Relaxed structures: ZrO2

In ZrO2, one Zr atom in 8 was replaced by Si or Y. All runs used one cell of 24 atoms, in which the atoms and the lattice relaxed.

Si substituting for Zr in ZrO2 (P21/c), 1 in 8, relaxed in PBE (VASP):
24
Lattice="-4.2853 0.1197 -5.3799 5.0739 5.0533 -0.0359 5.2089 -5.1872 0.091" pbc="T T T"
O -1.518 1.205 -5.103
O 3.858 1.055 -4.901
O 0.437 -0.925 -4.78
O 0.447 4.12 -4.742
Zr 2.078 0.285 -4.25
Zr 2.069 -4.857 -4.033
Zr 4.343 2.753 -3.877
Zr 4.352 -2.347 -3.783
O 0.703 1.527 -3.351
O 0.924 -3.398 -3.211
O 2.871 3.948 -2.953
O 2.865 -1.158 -2.93
O 3.145 1.335 -2.423
O 3.012 -3.712 -2.186
O 5.265 -1.488 -2.024
O 0.181 -1.569 -1.934
Zr 1.546 2.34 -1.572
Si 6.538 2.297 -1.644
Zr 3.834 -0.293 -1.193
Zr 9.052 -0.277 -1.074
O 5.718 1.107 -0.728
O 5.565 -4.117 -0.513
O 2.352 -1.716 -0.445
O 7.541 -1.473 -0.155

Y substituting for Zr in ZrO2 (P21/c), 1 in 8, relaxed in PBE (VASP):
24
Lattice="-4.3571 -0.0147 -5.3063 5.2905 5.2774 -0.0083 5.261 -5.2485 -0.0138" pbc="T T T"
O -1.495 1.371 -5.202
O 3.801 1.323 -5.149
O 5.745 -0.953 -4.554
O 0.502 -0.985 -4.498
Zr -3.082 0.213 -4.198
Zr 2.207 0.226 -4.205
Zr 4.464 -2.402 -3.788
Zr 4.443 2.867 -3.771
O 0.867 -3.6 -3.53
O 0.941 1.695 -3.453
O 2.948 -1.225 -2.811
O 2.78 3.977 -2.773
O 3.379 -4.017 -2.611
O 3.324 1.316 -2.516
O 5.252 -1.72 -1.858
O 5.165 3.632 -1.923
Y 1.724 -2.794 -1.554
Zr 1.747 2.423 -1.54
Zr 4.025 -0.203 -1.099
Zr 9.243 -0.172 -1.141
O 0.479 0.912 -0.817
O 5.712 0.874 -0.763
O 7.688 -1.324 -0.14
O 2.475 -1.263 -0.045
